Rh2Co3 (P-6m2)

The starting structure is that of Co (P6_3/mmc), with 2/5 of the Co replaced by Rh in one ordered arrangement.

How was it computed?
PBEsol: plane-wave DFT (VASP), gave the structure
PET-OMat-S: machine-learned potential, relaxed for itself
v2-sregTM: meta-GGA DFT (VASP), at the PBEsol geometry

Computing times, on virtual CPUs of a shared Intel Xeon server
Method | k-points | One run
PBEsol (VASP) | 15×15×2 | not given
v2-sregTM (VASP) | 15×15×2 | not given
PET-OMat-S | n/a | under 1 s on 1 CPU
PBEsol+DMFT (w2dynamics) | 20×20×2 | 16 min on 16 CPUs
One run is the wall time to compute the 10-atom cell from scratch, at fixed geometry with those k-points, plus any analysis of its bands, orbitals and charges, which differs between methods. DMFT's k-points and times are for primitive cells, which can have fewer atoms, and one run covers its bands and all the iterations of its loop.

v2-sregTM is a simplified and regularised form of Tao and Mo's meta-GGA. The density of states is a broadened average over interpolated bands, and can be 20% or more from the value at the Fermi level itself. The spins were started parallel, and another order may lie lower. The k-mesh alone can make changes of about 3% in the density of states, so its trend here is hardly resolved.

Where are the atoms?
The crystal is hexagonal, P-6m2 (No. 187), with a = 2.589 Å, c = 20.434 Å. Its sites are Co 2h (1/3, 2/3, 0.1020), 2i (2/3, 1/3, 0.1959), 2h (1/3, 2/3, 0.2894); Rh 1e (2/3, 1/3, 0), 2i (2/3, 1/3, 0.3904), 1d (1/3, 2/3, 1/2).

What is known of its stability?
At 0 K, PET-OMat-S finds no imaginary vibration at the zone centre. In PBEsol it is unstable against its elements.

What does the calculation predict?
Formation energy (eV/atom): PBEsol gives 0.077, PET-OMat-S gives 0.052
Bulk modulus (GPa): PET-OMat-S gives 203
Density of states within 0.4 eV of E_F (states/eV per atom): PBEsol gives 1.23, v2-sregTM gives 1.12

r2SCAN in the program GPAW has no result, as it didn't converge within the allowed steps.